Crystal record: RbNa2BN2 (I4/mmm)

This crystal was built from KNa2BN2 (I4/mmm) by replacing K by Rb.

The geometry is from r2SCAN (VASP, 520 eV cutoff) under symmetry constraints. Single-point runs followed with the hybrid HSE06 (Quantum ESPRESSO).

Computing times, on virtual CPUs of a shared AMD EPYC server
Method | k-points | One run
r2SCAN (VASP) | 6×6×6 | not given
TASK (VASP) | 6×6×6 | not given
rSCAN (GPAW) | 6×6×6 | 3 min on 2 CPUs
DD-r2SCANH (VASP) | 4×4×4 | not given
HSE06 (Quantum ESPRESSO) | 4×4×4 | not given
HSE06+BSE (VASP) | 9×9×9 | not given
One run is the wall time to compute the 6-atom cell from scratch, at fixed geometry with those k-points, plus any analysis of its bands, orbitals and charges, which differs between methods. One run of DD-r2SCANH (VASP) leaves out the run for its permittivity. The time of a method with +BSE in its name includes its semilocal bands and screening, but not the run whose gap it borrows.

For the thermal conductivity, force constants were fitted to randomly displaced supercells, with k-meshes of their own, for the phonons' Boltzmann equation with three-phonon, four-phonon and isotope scattering. The crystal is perfect, ordered and at its 0 K volume, and conduction and scattering by electrons are left out. With r2SCAN or PBEsol, half of about 90 measured crystals came within a fifth and nine in ten within a factor of 2, not counting the softest and most anharmonic, for which no value is given. Heat that tunnels between modes is added, by Wigner's formula. Where no program gave Born charges under r2SCAN, PBEsol's were used, which in eleven tests changed a value by up to 4%. Where vibrations are sensitive to thermal motion, as here, PBEsol has typically come out a sixth too low. A random alloy can conduct several times less than an ordered one, and tens of times less if its masses differ widely. A learned potential lacks long-range dipole forces, and is typically 10 to 25% from DFT.

The crystal is tetragonal (I4/mmm). Its primitive cell in fractional coordinates:
a, b, c = 4.346, 4.346, 5.857 Å; α, β, γ = 111.77°, 68.23°, 90°
B 0.5 0.5 0
N 0.365 0.635 0.2699
N 0.635 0.365 0.7301
Na 0.75 0.75 0.5
Na 0.25 0.25 0.5
Rb 0 0 0

Method | Band gap (eV) | Formation energy (eV/atom) | Volume per atom (Å³) | Mean lattice thermal conductivity at 300 K (W/(m K))
r2SCAN | 2.61 | −0.686 | 15.69 | 3.43
HSE06 | 3.15 | n/a | n/a | n/a

In r2SCAN the gap is indirect; the valence edge is mainly N p; the conduction edge is mainly N s, Na s and Rb s. The hybrid DD-r2SCANH in the program VASP disagrees on the band gap, giving 4.55 eV. TASK in the program VASP disagrees on the band gap, giving 4.38 eV. Excitons were added by the Bethe-Salpeter equation (HSE06+BSE, in VASP), on r2SCAN bands moved rigidly to the gap of HSE06. In tests, such excitons' binding energies lay 10 to 90% above those of published calculations. The ions are held still. In a polar crystal their screening weakens the real binding, at times severalfold if it is well under 1 eV. The equation's k-mesh and limited bands can put its refractive index 5% off, or 10% near the absorption edge. HSE06's gap is often 1 to 3 eV too narrow in a wide-gap crystal, and about 1 eV in a thin film, which puts the excitons too low by as much, and an index up to 15% too high. In HSE06+BSE, the lowest direct exciton's binding energy is 0.83 eV and the mean refractive index at 589 nm is 1.96. The binding energy counts from the smallest direct gap, and that exciton is dark or weak.

At 0 K, PBEsol in the program VASP finds no imaginary vibration at the zone centre.